Relaxed structures: Cu3As2O8

A uniaxial stress strained Cu3As2O8 along [100]. Positive strain is tensile. The atoms and the rest of the lattice relaxed, so that the only stress is the imposed one.

Cu3As2O8 (P-1), spin-polarized, not the ground state, relaxed in HSE06:
{"group": "P-1", "cell": {"a": 5.075, "b": 5.618, "c": 6.373, "alpha": 72.27, "beta": 87.52, "gamma": 67.62}, "sites": [["As", "2i", 0.3591, 0.3404, 0.7856], ["Cu", "1a", 0, 0, 0], ["Cu", "2i", 0.2637, 0.1955, 0.3277], ["O", "2i", 0.1388, 0.6518, 0.6472], ["O", "2i", 0.2169, 0.2107, 0.02], ["O", "2i", 0.3196, 0.6651, 0.1559], ["O", "2i", 0.3817, 0.128, 0.6351]]}

Cu3As2O8 (P-1), spin-polarized, not the ground state, relaxed in PBEsol:
{"group": "P-1", "cell": {"a": 5.023, "b": 5.491, "c": 6.379, "alpha": 71.26, "beta": 86.88, "gamma": 68.21}, "sites": [["As", "2i", 0.3639, 0.3431, 0.7828], ["Cu", "1a", 0, 0, 0], ["Cu", "2i", 0.2621, 0.2011, 0.3282], ["O", "2i", 0.1429, 0.6646, 0.6392], ["O", "2i", 0.2182, 0.2076, 0.0262], ["O", "2i", 0.3098, 0.6546, 0.1598], ["O", "2i", 0.3768, 0.1197, 0.6377]]}

Cu3As2O8 (P-1), -0.75% uniaxial strain along [100], spin-polarized, not the ground state, relaxed in HSE06:
{"group": "P-1", "cell": {"a": 5.036, "b": 5.627, "c": 6.383, "alpha": 72.35, "beta": 87.3, "gamma": 67.8}, "sites": [["As", "2i", 0.3597, 0.3396, 0.7854], ["Cu", "1a", 0, 0, 0], ["Cu", "2i", 0.2646, 0.1959, 0.3278], ["O", "2i", 0.1405, 0.6499, 0.6479], ["O", "2i", 0.2182, 0.2103, 0.0209], ["O", "2i", 0.3166, 0.6659, 0.1575], ["O", "2i", 0.3803, 0.1275, 0.6354]]}

Cu3As2O8 (P-1), -0.75% uniaxial strain along [100], spin-polarized, not the ground state, relaxed in PBEsol:
{"group": "P-1", "cell": {"a": 4.984, "b": 5.503, "c": 6.388, "alpha": 71.31, "beta": 86.61, "gamma": 68.38}, "sites": [["As", "2i", 0.3645, 0.3421, 0.7826], ["Cu", "1a", 0, 0, 0], ["Cu", "2i", 0.2626, 0.2012, 0.3287], ["O", "2i", 0.1452, 0.6624, 0.6392], ["O", "2i", 0.2188, 0.2075, 0.0271], ["O", "2i", 0.3068, 0.6558, 0.1608], ["O", "2i", 0.3754, 0.1189, 0.6382]]}

Cu3As2O8 (P-1), -0.75% uniaxial strain along [100], spin-polarized, not the ground state, relaxed in r2SCAN:
{"group": "P-1", "cell": {"a": 5.004, "b": 5.491, "c": 6.356, "alpha": 71.31, "beta": 86.65, "gamma": 68.5}, "sites": [["As", "2i", 0.3615, 0.3481, 0.782], ["Cu", "1a", 0, 0, 0], ["Cu", "2i", 0.2643, 0.1965, 0.3295], ["O", "2i", 0.1431, 0.6662, 0.6395], ["O", "2i", 0.2177, 0.2133, 0.0234], ["O", "2i", 0.3126, 0.6536, 0.1626], ["O", "2i", 0.3758, 0.1261, 0.6379]]}

Cu3As2O8 (P-1), -1.5% uniaxial strain along [100], spin-polarized, not the ground state, relaxed in HSE06:
{"group": "P-1", "cell": {"a": 4.998, "b": 5.639, "c": 6.39, "alpha": 72.44, "beta": 87.08, "gamma": 67.96}, "sites": [["As", "2i", 0.3601, 0.3387, 0.7852], ["Cu", "1a", 0, 0, 0], ["Cu", "2i", 0.2653, 0.1961, 0.3281], ["O", "2i", 0.1421, 0.6478, 0.6482], ["O", "2i", 0.2191, 0.21, 0.0218], ["O", "2i", 0.3137, 0.667, 0.1588], ["O", "2i", 0.379, 0.1267, 0.6358]]}

Cu3As2O8 (P-1), -1.5% uniaxial strain along [100], spin-polarized, not the ground state, relaxed in PBEsol:
{"group": "P-1", "cell": {"a": 4.947, "b": 5.514, "c": 6.396, "alpha": 71.38, "beta": 86.35, "gamma": 68.53}, "sites": [["As", "2i", 0.3652, 0.3411, 0.7823], ["Cu", "1a", 0, 0, 0], ["Cu", "2i", 0.2632, 0.2017, 0.3289], ["O", "2i", 0.1475, 0.6602, 0.6395], ["O", "2i", 0.2195, 0.2073, 0.0279], ["O", "2i", 0.3038, 0.6571, 0.1617], ["O", "2i", 0.3742, 0.1182, 0.6386]]}

Cu3As2O8 (P-1), -1.5% uniaxial strain along [100], spin-polarized, not the ground state, relaxed in r2SCAN:
{"group": "P-1", "cell": {"a": 4.966, "b": 5.501, "c": 6.365, "alpha": 71.44, "beta": 86.45, "gamma": 68.67}, "sites": [["As", "2i", 0.3621, 0.3471, 0.7819], ["Cu", "1a", 0, 0, 0], ["Cu", "2i", 0.2651, 0.1968, 0.3297], ["O", "2i", 0.1449, 0.6639, 0.6401], ["O", "2i", 0.2189, 0.213, 0.0242], ["O", "2i", 0.3096, 0.6546, 0.1638], ["O", "2i", 0.3743, 0.1253, 0.6384]]}

Cu3As2O8 (P-1), -2.25% uniaxial strain along [100], spin-polarized, not the ground state, relaxed in HSE06:
{"group": "P-1", "cell": {"a": 4.959, "b": 5.648, "c": 6.398, "alpha": 72.52, "beta": 86.87, "gamma": 68.13}, "sites": [["As", "2i", 0.3606, 0.338, 0.785], ["Cu", "1a", 0, 0, 0], ["Cu", "2i", 0.266, 0.1963, 0.3283], ["O", "2i", 0.1438, 0.6459, 0.6485], ["O", "2i", 0.2201, 0.2099, 0.0226], ["O", "2i", 0.3107, 0.6678, 0.1602], ["O", "2i", 0.3776, 0.1261, 0.6362]]}

Cu3As2O8 (P-1), -2.25% uniaxial strain along [100], spin-polarized, not the ground state, relaxed in PBEsol:
{"group": "P-1", "cell": {"a": 4.909, "b": 5.529, "c": 6.403, "alpha": 71.47, "beta": 86.1, "gamma": 68.68}, "sites": [["As", "2i", 0.3658, 0.34, 0.7821], ["Cu", "1a", 0, 0, 0], ["Cu", "2i", 0.2636, 0.2018, 0.3293], ["O", "2i", 0.1499, 0.6578, 0.6397], ["O", "2i", 0.2201, 0.2071, 0.0287], ["O", "2i", 0.3007, 0.6586, 0.1625], ["O", "2i", 0.3729, 0.1175, 0.639]]}

Cu3As2O8 (P-1), -2.25% uniaxial strain along [100], spin-polarized, not the ground state, relaxed in r2SCAN:
{"group": "P-1", "cell": {"a": 4.928, "b": 5.511, "c": 6.373, "alpha": 71.56, "beta": 86.25, "gamma": 68.84}, "sites": [["As", "2i", 0.3627, 0.3462, 0.7818], ["Cu", "1a", 0, 0, 0], ["Cu", "2i", 0.2659, 0.1971, 0.33], ["O", "2i", 0.1468, 0.6618, 0.6407], ["O", "2i", 0.22, 0.2127, 0.0251], ["O", "2i", 0.3065, 0.6556, 0.1651], ["O", "2i", 0.3729, 0.1247, 0.6388]]}

Cu3As2O8 (P-1), -2.25% uniaxial strain along [100], other dimensions held, spin-polarized, not the ground state, relaxed in HSE06:
{"group": "P-1", "cell": {"a": 4.961, "b": 5.611, "c": 6.372, "alpha": 72.32, "beta": 87.58, "gamma": 68.0}, "sites": [["As", "2i", 0.3603, 0.3411, 0.7838], ["Cu", "1a", 0, 0, 0], ["Cu", "2i", 0.2674, 0.1984, 0.3266], ["O", "2i", 0.1421, 0.6535, 0.6471], ["O", "2i", 0.2217, 0.2104, 0.0211], ["O", "2i", 0.3111, 0.6636, 0.1604], ["O", "2i", 0.3767, 0.1288, 0.6351]]}

Cu3As2O8 (P-1), -2.25% uniaxial strain along [100], other dimensions held, spin-polarized, not the ground state, relaxed in PBEsol:
{"group": "P-1", "cell": {"a": 4.91, "b": 5.474, "c": 6.379, "alpha": 71.25, "beta": 86.94, "gamma": 68.66}, "sites": [["As", "2i", 0.3648, 0.3442, 0.7805], ["Cu", "1a", 0, 0, 0], ["Cu", "2i", 0.2659, 0.2049, 0.327], ["O", "2i", 0.1469, 0.6674, 0.6383], ["O", "2i", 0.2225, 0.2077, 0.027], ["O", "2i", 0.3013, 0.653, 0.1638], ["O", "2i", 0.3708, 0.1203, 0.638]]}

Cu3As2O8 (P-1), -2.25% uniaxial strain along [100], other dimensions held, spin-polarized, not the ground state, relaxed in r2SCAN:
{"group": "P-1", "cell": {"a": 4.929, "b": 5.465, "c": 6.348, "alpha": 71.19, "beta": 86.93, "gamma": 68.78}, "sites": [["As", "2i", 0.362, 0.3499, 0.7801], ["Cu", "1a", 0, 0, 0], ["Cu", "2i", 0.2669, 0.1988, 0.3283], ["O", "2i", 0.1448, 0.6709, 0.6386], ["O", "2i", 0.2212, 0.2135, 0.0235], ["O", "2i", 0.3071, 0.6511, 0.1658], ["O", "2i", 0.3716, 0.1273, 0.6379]]}
